Relaxed structures: CaLa9Y2

One point defect at a time was put into CaLa9Y2: La vacancy (site 1 of 4); Ca interstitial; Y interstitial. The perfect cell has 24 atoms. Its lattice was held, and the atoms relaxed.

A neutral La vacancy (site 1 of 4) in CaLa9Y2 (P4/mmm), 24-atom cell, relaxed in r2SCAN:
{"group": "I4/mmm", "cell": {"a": 7.474, "c": 31.786}, "sites": [["Ca", "4c", 0, 0.5, 0], ["La", "2b", 0, 0, 0.5], ["La", "4e", 0, 0, 0.1672], ["La", "4e", 0, 0, 0.3309], ["La", "8f", 0.25, 0.25, 0.25], ["La", "16m", 0.2438, 0.2438, 0.4132], ["Y", "8g", 0, 0.5, 0.1664]]}

A neutral La vacancy (site 1 of 4) in CaLa9Y2 (P4/mmm), 24-atom cell, relaxed in PBEsol:
{"group": "I4/mmm", "cell": {"a": 7.268, "c": 30.862}, "sites": [["Ca", "4c", 0, 0.5, 0], ["La", "2b", 0, 0, 0.5], ["La", "4e", 0, 0, 0.1668], ["La", "4e", 0, 0, 0.3316], ["La", "8f", 0.25, 0.25, 0.25], ["La", "16m", 0.2461, 0.2461, 0.4138], ["Y", "8g", 0, 0.5, 0.1662]]}

A neutral Ca interstitial in CaLa9Y2 (P4/mmm), 24-atom cell, relaxed in r2SCAN:
{"group": "I4mm", "cell": {"a": 7.474, "c": 31.786}, "sites": [["Ca", "2a", 0, 0, 0.0153], ["Ca", "4b", 0, 0.5, 0.0072], ["La", "2a", 0, 0, 0.1635], ["La", "2a", 0, 0, 0.336], ["La", "2a", 0, 0, 0.5118], ["La", "2a", 0, 0, 0.6851], ["La", "2a", 0, 0, 0.8158], ["La", "2a", 0, 0, 0.9074], ["La", "8c", 0.2205, 0.2205, 0.4237], ["La", "8c", 0.2289, 0.2289, 0.2551], ["La", "8c", 0.2317, 0.2317, 0.5967], ["Y", "4b", 0, 0.5, 0.1746], ["Y", "4b", 0, 0.5, 0.3416]]}

A neutral Ca interstitial in CaLa9Y2 (P4/mmm), 24-atom cell, relaxed in PBEsol:
{"group": "I4mm", "cell": {"a": 7.268, "c": 30.862}, "sites": [["Ca", "2a", 0, 0, 0.0148], ["Ca", "4b", 0, 0.5, 0.0077], ["La", "2a", 0, 0, 0.167], ["La", "2a", 0, 0, 0.3355], ["La", "2a", 0, 0, 0.5129], ["La", "2a", 0, 0, 0.6822], ["La", "2a", 0, 0, 0.8149], ["La", "2a", 0, 0, 0.9073], ["La", "8c", 0.2203, 0.2203, 0.424], ["La", "8c", 0.2332, 0.2332, 0.2549], ["La", "8c", 0.237, 0.237, 0.5966], ["Y", "4b", 0, 0.5, 0.1745], ["Y", "4b", 0, 0.5, 0.3414]]}

A neutral Y interstitial in CaLa9Y2 (P4/mmm), 24-atom cell, relaxed in r2SCAN:
{"group": "I4mm", "cell": {"a": 7.474, "c": 31.786}, "sites": [["Ca", "4b", 0, 0.5, 0.0043], ["La", "2a", 0, 0, 0.161], ["La", "2a", 0, 0, 0.3341], ["La", "2a", 0, 0, 0.5105], ["La", "2a", 0, 0, 0.6836], ["La", "2a", 0, 0, 0.8247], ["La", "2a", 0, 0, 0.9342], ["La", "8c", 0.2197, 0.2197, 0.4191], ["La", "8c", 0.2299, 0.2299, 0.5945], ["La", "8c", 0.2371, 0.2371, 0.2548], ["Y", "2a", 0, 0, 0.0266], ["Y", "4b", 0, 0.5, 0.1742], ["Y", "4b", 0, 0.5, 0.3392]]}

A neutral Y interstitial in CaLa9Y2 (P4/mmm), 24-atom cell, relaxed in PBEsol:
{"group": "I4mm", "cell": {"a": 7.268, "c": 30.862}, "sites": [["Ca", "4b", 0, 0.5, 0.0045], ["La", "2a", 0, 0, 0.1671], ["La", "2a", 0, 0, 0.332], ["La", "2a", 0, 0, 0.5111], ["La", "2a", 0, 0, 0.6797], ["La", "2a", 0, 0, 0.8264], ["La", "2a", 0, 0, 0.9344], ["La", "8c", 0.2196, 0.2196, 0.4184], ["La", "8c", 0.2359, 0.2359, 0.5947], ["La", "8c", 0.2427, 0.2427, 0.2549], ["Y", "2a", 0, 0, 0.0269], ["Y", "4b", 0, 0.5, 0.1747], ["Y", "4b", 0, 0.5, 0.3379]]}
